Relaxed structures: LaZn2

Hydrostatic pressure was applied to LaZn2. The atoms and the lattice relaxed at each pressure.

LaZn2 (Imma), at 2 GPa, relaxed in r2SCAN (VASP):
{"group": "Imma", "cell": {"a": 4.637, "b": 7.628, "c": 7.185}, "sites": [["La", "4e", 0, 0.25, 0.5569], ["Zn", "8h", 0, 0.0701, 0.1619]]}

LaZn2 (Imma), at 2 GPa, relaxed in PBEsol (VASP):
{"group": "Imma", "cell": {"a": 4.573, "b": 7.57, "c": 7.032}, "sites": [["La", "4e", 0, 0.25, 0.5644], ["Zn", "8h", 0, 0.0731, 0.1615]]}

LaZn2 (Imma), at 4 GPa, relaxed in r2SCAN (VASP):
{"group": "Imma", "cell": {"a": 4.599, "b": 7.647, "c": 6.95}, "sites": [["La", "4e", 0, 0.25, 0.5699], ["Zn", "8h", 0, 0.076, 0.1603]]}

LaZn2 (Imma), at 4 GPa, relaxed in PBEsol (VASP):
{"group": "Imma", "cell": {"a": 4.529, "b": 7.608, "c": 6.804}, "sites": [["La", "4e", 0, 0.25, 0.5776], ["Zn", "8h", 0, 0.0781, 0.1601]]}

LaZn2 (Imma), at 6 GPa, relaxed in r2SCAN (VASP):
{"group": "Imma", "cell": {"a": 4.559, "b": 7.644, "c": 6.801}, "sites": [["La", "4e", 0, 0.25, 0.578], ["Zn", "8h", 0, 0.0788, 0.1594]]}

LaZn2 (Imma), at 6 GPa, relaxed in PBEsol (VASP):
{"group": "Imma", "cell": {"a": 4.492, "b": 7.593, "c": 6.696}, "sites": [["La", "4e", 0, 0.25, 0.5827], ["Zn", "8h", 0, 0.0797, 0.1597]]}
